Relaxed structures: Sn3Si2GeN8

Hydrostatic pressure was applied to Sn3Si2GeN8. The atoms and the lattice relaxed at each pressure.

Sn3Si2GeN8 (Cm), relaxed in r2SCAN (our DFT code):
{"group": "Cm", "cell": {"a": 10.368, "b": 6.059, "c": 5.99, "beta": 125.19}, "sites": [["Ge", "2a", 0.1267, 0, 0.8721], ["N", "2a", 0.3466, 0, 0.608], ["N", "2a", 0.3536, 0, 0.088], ["N", "2a", 0.3823, 0.5, 0.6267], ["N", "2a", 0.3884, 0.5, 0.1468], ["N", "4b", 0.1272, 0.2143, 0.619], ["N", "4b", 0.1313, 0.2398, 0.1375], ["Si", "2a", 0.1274, 0, 0.3872], ["Si", "2a", 0.2576, 0.5, 0.2593], ["Sn", "2a", 0.4959, 0, 0.4953], ["Sn", "4b", 0.3772, 0.2512, 0.8769]]}

Sn3Si2GeN8 (Cm), relaxed in vdW-DF-cx (VASP):
{"group": "Cm", "cell": {"a": 10.425, "b": 6.086, "c": 6.02, "beta": 125.11}, "sites": [["Ge", "2a", 0.1262, 0, 0.8725], ["N", "2a", 0.3464, 0, 0.6071], ["N", "2a", 0.3543, 0, 0.0889], ["N", "2a", 0.3816, 0.5, 0.6257], ["N", "2a", 0.3887, 0.5, 0.148], ["N", "4b", 0.1273, 0.2139, 0.6175], ["N", "4b", 0.1316, 0.2395, 0.1397], ["Si", "2a", 0.1274, 0, 0.3855], ["Si", "2a", 0.2571, 0.5, 0.2591], ["Sn", "2a", 0.4966, 0, 0.4956], ["Sn", "4b", 0.3769, 0.251, 0.8767]]}

Sn3Si2GeN8 (Cm), relaxed in r2SCAN+D3(BJ) (our DFT code):
{"group": "Cm", "cell": {"a": 10.337, "b": 6.04, "c": 5.971, "beta": 125.18}, "sites": [["Ge", "2a", 0.1266, 0, 0.8722], ["N", "2a", 0.3466, 0, 0.6077], ["N", "2a", 0.3536, 0, 0.0883], ["N", "2a", 0.3823, 0.5, 0.6266], ["N", "2a", 0.3884, 0.5, 0.147], ["N", "4b", 0.1271, 0.2143, 0.6188], ["N", "4b", 0.1314, 0.2399, 0.1377], ["Si", "2a", 0.1273, 0, 0.3868], ["Si", "2a", 0.2574, 0.5, 0.2591], ["Sn", "2a", 0.4962, 0, 0.4957], ["Sn", "4b", 0.3772, 0.2512, 0.8769]]}

Sn3Si2GeN8 (Cm), relaxed in LDA (CP2K):
{"group": "Cm", "cell": {"a": 10.27, "b": 5.998, "c": 5.93, "beta": 125.17}, "sites": [["Ge", "2a", 0.1263, 0, 0.8712], ["N", "2a", 0.3482, 0, 0.6097], ["N", "2a", 0.3537, 0, 0.0877], ["N", "2a", 0.3836, 0.5, 0.63], ["N", "2a", 0.3893, 0.5, 0.1468], ["N", "4b", 0.1273, 0.2154, 0.6191], ["N", "4b", 0.131, 0.238, 0.1386], ["Si", "2a", 0.1272, 0, 0.3838], ["Si", "2a", 0.257, 0.5, 0.2593], ["Sn", "2a", 0.4953, 0, 0.4937], ["Sn", "4b", 0.3765, 0.2505, 0.8763]]}

Sn3Si2GeN8 (Cm), at 2.5 GPa, relaxed in r2SCAN (our DFT code):
{"group": "Cm", "cell": {"a": 10.332, "b": 6.036, "c": 5.968, "beta": 125.18}, "sites": [["Ge", "2a", 0.1265, 0, 0.8721], ["N", "2a", 0.3466, 0, 0.6077], ["N", "2a", 0.3536, 0, 0.0883], ["N", "2a", 0.3823, 0.5, 0.6266], ["N", "2a", 0.3884, 0.5, 0.147], ["N", "4b", 0.1271, 0.2143, 0.6188], ["N", "4b", 0.1314, 0.2399, 0.1377], ["Si", "2a", 0.1273, 0, 0.3867], ["Si", "2a", 0.2574, 0.5, 0.2591], ["Sn", "2a", 0.4962, 0, 0.4957], ["Sn", "4b", 0.3772, 0.2512, 0.8769]]}

Sn3Si2GeN8 (Cm), at 2.5 GPa, relaxed in PBEsol (our DFT code):
{"group": "Cm", "cell": {"a": 10.338, "b": 6.036, "c": 5.969, "beta": 125.13}, "sites": [["Ge", "2a", 0.126, 0, 0.8717], ["N", "2a", 0.3467, 0, 0.6073], ["N", "2a", 0.3533, 0, 0.0884], ["N", "2a", 0.3827, 0.5, 0.6267], ["N", "2a", 0.3889, 0.5, 0.1482], ["N", "4b", 0.1271, 0.214, 0.6182], ["N", "4b", 0.1318, 0.2392, 0.1392], ["Si", "2a", 0.1271, 0, 0.3846], ["Si", "2a", 0.257, 0.5, 0.2589], ["Sn", "2a", 0.4966, 0, 0.4958], ["Sn", "4b", 0.377, 0.2512, 0.8768]]}

Sn3Si2GeN8 (Cm), at 2.5 GPa, relaxed in LDA (CP2K):
{"group": "Cm", "cell": {"a": 10.234, "b": 5.975, "c": 5.908, "beta": 125.16}, "sites": [["Ge", "2a", 0.1263, 0, 0.8713], ["N", "2a", 0.3483, 0, 0.6095], ["N", "2a", 0.3536, 0, 0.088], ["N", "2a", 0.3837, 0.5, 0.6298], ["N", "2a", 0.3892, 0.5, 0.1469], ["N", "4b", 0.1271, 0.2155, 0.619], ["N", "4b", 0.1311, 0.2382, 0.1387], ["Si", "2a", 0.1272, 0, 0.3835], ["Si", "2a", 0.2569, 0.5, 0.2591], ["Sn", "2a", 0.4955, 0, 0.494], ["Sn", "4b", 0.3764, 0.2505, 0.8763]]}

Sn3Si2GeN8 (Cm), at 5 GPa, relaxed in r2SCAN (our DFT code):
{"group": "Cm", "cell": {"a": 10.298, "b": 6.015, "c": 5.946, "beta": 125.17}, "sites": [["Ge", "2a", 0.1264, 0, 0.8721], ["N", "2a", 0.3467, 0, 0.6075], ["N", "2a", 0.3536, 0, 0.0886], ["N", "2a", 0.3824, 0.5, 0.6265], ["N", "2a", 0.3884, 0.5, 0.1472], ["N", "4b", 0.127, 0.2143, 0.6186], ["N", "4b", 0.1316, 0.2399, 0.1379], ["Si", "2a", 0.1273, 0, 0.3862], ["Si", "2a", 0.2573, 0.5, 0.2589], ["Sn", "2a", 0.4965, 0, 0.496], ["Sn", "4b", 0.3771, 0.2512, 0.8769]]}

Sn3Si2GeN8 (Cm), at 5 GPa, relaxed in PBEsol (our DFT code):
{"group": "Cm", "cell": {"a": 10.302, "b": 6.014, "c": 5.947, "beta": 125.12}, "sites": [["Ge", "2a", 0.1259, 0, 0.8718], ["N", "2a", 0.3467, 0, 0.607], ["N", "2a", 0.3533, 0, 0.0887], ["N", "2a", 0.3827, 0.5, 0.6266], ["N", "2a", 0.389, 0.5, 0.1485], ["N", "4b", 0.1269, 0.214, 0.6181], ["N", "4b", 0.1319, 0.2394, 0.1394], ["Si", "2a", 0.127, 0, 0.3842], ["Si", "2a", 0.2569, 0.5, 0.2587], ["Sn", "2a", 0.4969, 0, 0.4962], ["Sn", "4b", 0.377, 0.2512, 0.8768]]}

Sn3Si2GeN8 (Cm), at 5 GPa, relaxed in LDA (CP2K):
{"group": "Cm", "cell": {"a": 10.199, "b": 5.954, "c": 5.886, "beta": 125.15}, "sites": [["Ge", "2a", 0.1262, 0, 0.8714], ["N", "2a", 0.3483, 0, 0.6093], ["N", "2a", 0.3537, 0, 0.0883], ["N", "2a", 0.3837, 0.5, 0.6297], ["N", "2a", 0.3892, 0.5, 0.147], ["N", "4b", 0.127, 0.2156, 0.6189], ["N", "4b", 0.1312, 0.2383, 0.1388], ["Si", "2a", 0.1271, 0, 0.3832], ["Si", "2a", 0.2567, 0.5, 0.2588], ["Sn", "2a", 0.4958, 0, 0.4945], ["Sn", "4b", 0.3764, 0.2505, 0.8763]]}

Sn3Si2GeN8 (Cm), at 10 GPa, relaxed in r2SCAN (our DFT code):
{"group": "Cm", "cell": {"a": 10.234, "b": 5.976, "c": 5.905, "beta": 125.15}, "sites": [["Ge", "2a", 0.1262, 0, 0.8723], ["N", "2a", 0.3467, 0, 0.6069], ["N", "2a", 0.3536, 0, 0.0893], ["N", "2a", 0.3825, 0.5, 0.6263], ["N", "2a", 0.3884, 0.5, 0.1475], ["N", "4b", 0.1268, 0.2143, 0.6184], ["N", "4b", 0.1318, 0.2401, 0.1383], ["Si", "2a", 0.1271, 0, 0.3853], ["Si", "2a", 0.2569, 0.5, 0.2584], ["Sn", "2a", 0.4972, 0, 0.497], ["Sn", "4b", 0.3771, 0.2513, 0.8769]]}

Sn3Si2GeN8 (Cm), at 10 GPa, relaxed in PBEsol (our DFT code):
{"group": "Cm", "cell": {"a": 10.236, "b": 5.974, "c": 5.904, "beta": 125.1}, "sites": [["Ge", "2a", 0.1257, 0, 0.872], ["N", "2a", 0.3467, 0, 0.6064], ["N", "2a", 0.3533, 0, 0.0895], ["N", "2a", 0.3827, 0.5, 0.6263], ["N", "2a", 0.3889, 0.5, 0.1487], ["N", "4b", 0.1268, 0.214, 0.6179], ["N", "4b", 0.1321, 0.2395, 0.1396], ["Si", "2a", 0.1268, 0, 0.3833], ["Si", "2a", 0.2565, 0.5, 0.2581], ["Sn", "2a", 0.4977, 0, 0.4972], ["Sn", "4b", 0.377, 0.2513, 0.8768]]}

Sn3Si2GeN8 (Cm), at 10 GPa, relaxed in vdW-DF-cx (VASP):
{"group": "Cm", "cell": {"a": 10.284, "b": 6.001, "c": 5.93, "beta": 125.08}, "sites": [["Ge", "2a", 0.1258, 0, 0.8727], ["N", "2a", 0.3464, 0, 0.6057], ["N", "2a", 0.3543, 0, 0.0904], ["N", "2a", 0.3817, 0.5, 0.6251], ["N", "2a", 0.3887, 0.5, 0.1488], ["N", "4b", 0.1268, 0.2139, 0.6168], ["N", "4b", 0.1323, 0.2401, 0.1404], ["Si", "2a", 0.127, 0, 0.3838], ["Si", "2a", 0.2564, 0.5, 0.2581], ["Sn", "2a", 0.4978, 0, 0.4975], ["Sn", "4b", 0.3769, 0.251, 0.8767]]}

Sn3Si2GeN8 (Cm), at 10 GPa, relaxed in r2SCAN+D3(BJ) (our DFT code):
{"group": "Cm", "cell": {"a": 10.206, "b": 5.96, "c": 5.887, "beta": 125.14}, "sites": [["Ge", "2a", 0.1262, 0, 0.8724], ["N", "2a", 0.3467, 0, 0.6067], ["N", "2a", 0.3536, 0, 0.0896], ["N", "2a", 0.3825, 0.5, 0.6262], ["N", "2a", 0.3884, 0.5, 0.1476], ["N", "4b", 0.1268, 0.2143, 0.6183], ["N", "4b", 0.1319, 0.2401, 0.1384], ["Si", "2a", 0.1271, 0, 0.385], ["Si", "2a", 0.2568, 0.5, 0.2583], ["Sn", "2a", 0.4975, 0, 0.4973], ["Sn", "4b", 0.3771, 0.2513, 0.8769]]}

Sn3Si2GeN8 (Cm), at 10 GPa, relaxed in LDA (CP2K):
{"group": "Cm", "cell": {"a": 10.134, "b": 5.915, "c": 5.846, "beta": 125.14}, "sites": [["Ge", "2a", 0.1261, 0, 0.8715], ["N", "2a", 0.3483, 0, 0.6088], ["N", "2a", 0.3537, 0, 0.0889], ["N", "2a", 0.3837, 0.5, 0.6295], ["N", "2a", 0.3892, 0.5, 0.1473], ["N", "4b", 0.1268, 0.2157, 0.6187], ["N", "4b", 0.1315, 0.2385, 0.139], ["Si", "2a", 0.1269, 0, 0.3826], ["Si", "2a", 0.2564, 0.5, 0.2584], ["Sn", "2a", 0.4963, 0, 0.495], ["Sn", "4b", 0.3764, 0.2505, 0.8762]]}
